Relaxed structures: NbRhP

One point defect at a time was put into NbRhP: P vacancy; P-on-Nb antisite; O interstitial. The perfect cell has 24 atoms. Its lattice was held, and the atoms relaxed.

A neutral P vacancy in NbRhP (Pnma), 24-atom cell, relaxed in r2SCAN:
23
Lattice="-6.3504 3.7459 0 6.3504 3.7459 0 0 -3.7459 -7.1536" pbc="T T T"
Rh -2.241 0.936 -6.756
Rh 4.104 0.936 -6.65
P -4.706 0.936 -6.255
P 1.675 0.936 -6.25
Nb -0.213 -0.857 -5.887
Nb -0.213 2.73 -5.887
Nb -3.282 2.651 -4.773
Nb 3.068 2.967 -4.773
P 4.808 0.936 -4.415
Rh 0.971 0.936 -4.045
Rh 0.868 4.682 -4.029
Rh -0.911 -0.866 -3.143
Rh -0.911 2.739 -3.143
P -4.846 2.813 -2.703
P 1.505 2.806 -2.703
Nb -2.949 0.936 -2.446
Nb 3.363 0.936 -2.35
Nb 0.161 0.936 -1.246
Nb 0.16 4.682 -1.243
P -1.681 2.797 -0.904
P 4.669 2.822 -0.904
Rh -4.121 2.797 -0.437
Rh 2.229 2.822 -0.437

A neutral P vacancy in NbRhP (Pnma), 24-atom cell, relaxed in PBEsol:
23
Lattice="-6.2622 3.7468 0 6.2622 3.7468 0 0 -3.7468 -7.1239" pbc="T T T"
Rh -2.212 0.937 -6.724
Rh 4.04 0.937 -6.625
P -4.639 0.937 -6.235
P 1.648 0.937 -6.225
Nb -0.206 -0.859 -5.858
Nb -0.206 2.732 -5.858
Nb -3.246 2.663 -4.765
Nb 3.016 2.957 -4.765
P 4.737 0.937 -4.397
Rh 0.951 0.937 -4.019
Rh 0.857 4.683 -4.016
Rh -0.902 -0.872 -3.13
Rh -0.902 2.745 -3.13
P -4.778 2.811 -2.693
P 1.484 2.809 -2.693
Nb -2.905 0.937 -2.421
Nb 3.309 0.937 -2.33
Nb 0.163 0.937 -1.243
Nb 0.164 4.683 -1.249
P -1.65 2.799 -0.894
P 4.612 2.821 -0.894
Rh -4.055 2.796 -0.437
Rh 2.207 2.824 -0.437

A neutral P-on-Nb antisite in NbRhP (Pnma), 24-atom cell, relaxed in r2SCAN:
24
Lattice="-6.3504 3.7459 0 6.3504 3.7459 0 0 -3.7459 -7.1536" pbc="T T T"
Rh -2.231 0.936 -6.766
Rh 4.088 0.936 -6.613
P 1.703 0.936 -6.302
P -4.678 0.936 -6.176
Nb -0.156 -0.953 -5.942
Nb -0.156 2.826 -5.942
P -1.272 0.936 -4.691
Nb -3.432 2.661 -4.734
Nb 2.919 2.958 -4.734
P 4.721 0.936 -4.414
Rh 1.006 0.936 -4.061
Rh 0.682 4.682 -3.941
Rh -1.017 -0.843 -3.067
Rh -1.017 2.716 -3.067
P -2.667 0.936 -2.919
P -4.861 2.799 -2.645
P 1.49 2.82 -2.645
Nb 3.313 0.936 -2.335
Nb 0.213 0.936 -1.166
Nb 0.162 4.682 -1.207
P -1.668 2.783 -0.825
P 4.682 2.835 -0.825
Rh 2.263 2.754 -0.412
Rh -4.087 2.865 -0.412

A neutral P-on-Nb antisite in NbRhP (Pnma), 24-atom cell, relaxed in PBEsol:
24
Lattice="-6.2622 3.7468 0 6.2622 3.7468 0 0 -3.7468 -7.1239" pbc="T T T"
Rh -2.215 0.937 -6.741
Rh 4.033 0.937 -6.59
P 1.673 0.937 -6.268
P -4.632 0.937 -6.179
Nb -0.159 -0.942 -5.901
Nb -0.159 2.816 -5.901
P -1.27 0.937 -4.656
Nb -3.368 2.659 -4.724
Nb 2.894 2.961 -4.724
P 4.65 0.937 -4.397
Rh 0.997 0.937 -4.033
Rh 0.69 4.683 -3.941
Rh -0.99 -0.848 -3.062
Rh -0.99 2.722 -3.062
P -2.665 0.937 -2.849
P -4.783 2.793 -2.636
P 1.479 2.827 -2.636
Nb 3.276 0.937 -2.317
Nb 0.205 0.937 -1.177
Nb 0.153 4.683 -1.214
P -1.642 2.783 -0.824
P 4.62 2.837 -0.824
Rh 2.232 2.769 -0.416
Rh -4.03 2.851 -0.416

A neutral O interstitial in NbRhP (Pnma), 24-atom cell, relaxed in r2SCAN:
25
Lattice="-6.3504 3.7459 0 6.3504 3.7459 0 0 -3.7459 -7.1536" pbc="T T T"
Rh 4.137 0.909 -6.709
Rh -2.213 0.964 -6.709
P -4.661 0.931 -6.256
P 1.689 0.941 -6.256
Nb -0.133 2.809 -5.991
Nb -0.189 -0.936 -5.929
Nb 3.06 2.809 -4.969
Nb -3.348 2.809 -4.743
P -1.439 0.943 -4.497
P 4.911 0.93 -4.497
Rh 0.972 0.975 -4.012
Rh 0.972 4.644 -4.012
Rh -0.811 -0.936 -3.139
Rh -0.981 2.809 -3.11
O 2.885 2.809 -2.987
P -4.815 2.809 -2.731
P 1.243 2.809 -2.516
Nb 3.44 0.9 -2.369
Nb -2.91 0.973 -2.369
Nb 0.205 0.923 -1.166
Nb 0.205 4.696 -1.166
P 4.706 2.809 -0.896
P -1.636 2.809 -0.818
Rh -4.054 2.809 -0.539
Rh 2.229 2.809 -0.345

A neutral O interstitial in NbRhP (Pnma), 24-atom cell, relaxed in PBEsol:
25
Lattice="-6.2622 3.7468 0 6.2622 3.7468 0 0 -3.7468 -7.1239" pbc="T T T"
Rh 4.071 0.917 -6.682
Rh -2.191 0.956 -6.682
P -4.61 0.93 -6.241
P 1.652 0.944 -6.241
Nb -0.176 -0.937 -5.886
Nb -0.14 2.81 -5.945
Nb 3.025 2.81 -4.942
Nb -3.301 2.81 -4.751
P -1.427 0.945 -4.475
P 4.835 0.929 -4.475
Rh 0.955 0.978 -4
Rh 0.955 4.642 -4
Rh -0.788 -0.937 -3.124
Rh -0.979 2.81 -3.095
O 2.866 2.81 -2.971
P -4.723 2.81 -2.725
P 1.222 2.81 -2.504
Nb 3.386 0.913 -2.345
Nb -2.876 0.961 -2.345
Nb 0.199 0.921 -1.181
Nb 0.199 4.699 -1.181
P 4.65 2.81 -0.882
P -1.598 2.81 -0.812
Rh -3.996 2.81 -0.527
Rh 2.209 2.81 -0.352
